Relaxed structures: MnO

In MnO, every Mn atom was replaced by Fe or Cd. Each began in the structure of MnO, and the atoms and the lattice relaxed within its symmetry.

CdO (R-3m), held on the lattice of MnO, relaxed in PBEsol (VASP):
{"group": "R-3m", "cell": {"a": 3.146, "c": 7.284}, "sites": [["Cd", "3a", 0, 0, 0], ["O", "3b", 0, 0, 0.5]]}
